Relaxed structures: Mg3Rh2Zn4

Films of Mg3Rh2Zn4 with (100) faces were cut to different thicknesses. Each has the bulk's composition, and bare surfaces. Indices refer to the conventional cell of the ordered crystal (C2/m). The in-plane lattice was held at the bulk's, and all atoms relaxed.

The (100) surface of Mg3Rh2Zn4 (C2/m), 4.2 Å film, relaxed in r2SCAN:
9
Lattice="8.2996 0 0 0 3.8738 0 0 0 15.9478" pbc="T T F"
Zn 0.571 0 6.365
Mg 5.853 0 6.451
Rh 3.084 0 7.145
Zn 4.456 1.937 7.831
Mg 1.604 1.937 7.974
Zn 7.051 1.937 8.116
Rh 0.124 0 8.803
Mg 5.654 0 9.496
Zn 2.637 0 9.583

The (100) surface of Mg3Rh2Zn4 (C2/m), 4.2 Å film, relaxed in PBEsol:
9
Lattice="8.2936 0 0 0 3.8408 0 0 0 15.9478" pbc="T T F"
Zn 0.504 0 6.41
Mg 5.758 0 6.413
Rh 3.072 0 7.081
Zn 4.421 1.92 7.927
Mg 1.603 1.92 7.974
Zn 7.078 1.92 8.021
Rh 0.133 0 8.867
Zn 2.701 0 9.538
Mg 5.741 0 9.535

The (100) surface of Mg3Rh2Zn4 (C2/m), 12.5 Å film, relaxed in r2SCAN:
27
Lattice="8.2996 0 0 0 3.8738 0 0 0 24.2572" pbc="T T F"
Mg 5.725 0 6.324
Zn 0.37 0 6.69
Rh 3.048 0 6.956
Zn 7.222 1.937 7.807
Zn 4.395 1.937 7.896
Mg 1.692 1.937 8.022
Rh 0.331 0 9.321
Mg 5.738 0 9.342
Zn 3.071 0 9.462
Mg 7.344 1.937 10.634
Zn 1.742 1.937 10.764
Rh 4.477 1.937 10.822
Zn 0.48 0 12.101
Mg 3.208 0 12.129
Zn 5.936 0 12.156
Rh 1.939 1.937 13.435
Zn 4.674 1.937 13.494
Mg 7.372 1.937 13.623
Zn 3.345 0 14.796
Mg 0.678 0 14.916
Rh 6.085 0 14.936
Mg 4.724 1.937 16.235
Zn 2.021 1.937 16.361
Zn 7.494 1.937 16.451
Rh 3.368 0 17.301
Zn 6.046 0 17.567
Mg 0.691 0 17.933

The (100) surface of Mg3Rh2Zn4 (C2/m), 12.5 Å film, relaxed in PBEsol:
27
Lattice="8.2936 0 0 0 3.8408 0 0 0 24.2572" pbc="T T F"
Mg 5.767 0 6.32
Zn 0.433 0 6.691
Rh 3.108 0 6.958
Zn 7.274 1.92 7.836
Zn 4.439 1.92 7.918
Mg 1.742 1.92 8.026
Rh 0.365 0 9.334
Mg 5.774 0 9.339
Zn 3.106 0 9.469
Mg 7.354 1.92 10.652
Zn 1.757 1.92 10.758
Rh 4.497 1.92 10.815
Zn 0.491 0 12.103
Mg 3.206 0 12.129
Zn 5.921 0 12.155
Rh 1.914 1.92 13.442
Zn 4.654 1.92 13.499
Mg 7.351 1.92 13.605
Zn 3.306 0 14.788
Mg 0.638 0 14.919
Rh 6.046 0 14.924
Mg 4.669 1.92 16.231
Zn 1.972 1.92 16.34
Zn 7.431 1.92 16.421
Rh 3.303 0 17.299
Zn 5.979 0 17.566
Mg 0.645 0 17.937

The (100) surface of Mg3Rh2Zn4 (C2/m), 16.6 Å film, relaxed in r2SCAN:
36
Lattice="8.2996 0 0 0 3.8738 0 0 0 28.412" pbc="T T F"
Mg 5.734 0 6.31
Zn 0.395 0 6.665
Rh 3.061 0 6.965
Zn 7.233 1.937 7.791
Zn 4.402 1.937 7.894
Mg 1.702 1.937 8.027
Rh 0.324 0 9.291
Mg 5.73 0 9.337
Zn 3.065 0 9.479
Mg 7.339 1.937 10.613
Zn 1.743 1.937 10.765
Rh 4.476 1.937 10.834
Zn 0.474 0 12.048
Mg 3.201 0 12.164
Zn 5.917 0 12.156
Rh 1.926 1.937 13.432
Zn 4.651 1.937 13.517
Mg 7.339 1.937 13.592
Mg 0.681 0 14.82
Zn 3.369 0 14.895
Rh 6.094 0 14.98
Mg 4.819 1.937 16.248
Zn 2.103 1.937 16.256
Zn 7.546 1.937 16.364
Rh 3.544 0 17.578
Zn 6.277 0 17.647
Mg 0.681 0 17.799
Zn 4.955 1.937 18.933
Mg 2.29 1.937 19.075
Rh 7.696 1.937 19.121
Mg 6.318 0 20.385
Zn 3.618 0 20.518
Zn 0.787 0 20.621
Rh 4.959 1.937 21.447
Zn 7.625 1.937 21.747
Mg 2.286 1.937 22.102

The (100) surface of Mg3Rh2Zn4 (C2/m), 16.6 Å film, relaxed in PBEsol:
36
Lattice="8.2936 0 0 0 3.8408 0 0 0 28.412" pbc="T T F"
Mg 5.77 0 6.313
Zn 0.452 0 6.675
Rh 3.118 0 6.971
Zn 7.283 1.92 7.826
Zn 4.445 1.92 7.924
Mg 1.75 1.92 8.035
Rh 0.365 0 9.311
Mg 5.773 0 9.34
Zn 3.107 0 9.488
Mg 7.361 1.92 10.637
Zn 1.77 1.92 10.763
Rh 4.507 1.92 10.83
Zn 0.504 0 12.058
Mg 3.219 0 12.164
Zn 5.922 0 12.159
Rh 1.932 1.92 13.437
Zn 4.657 1.92 13.524
Mg 7.344 1.92 13.585
Mg 0.67 0 14.826
Zn 3.357 0 14.888
Rh 6.082 0 14.974
Mg 4.795 1.92 16.248
Zn 2.092 1.92 16.253
Zn 7.51 1.92 16.354
Rh 3.507 0 17.582
Zn 6.244 0 17.648
Mg 0.653 0 17.775
Zn 4.908 1.92 18.923
Mg 2.241 1.92 19.072
Rh 7.649 1.92 19.101
Mg 6.264 0 20.377
Zn 3.57 0 20.488
Zn 0.731 0 20.586
Rh 4.896 1.92 21.441
Zn 7.562 1.92 21.737
Mg 2.245 1.92 22.099
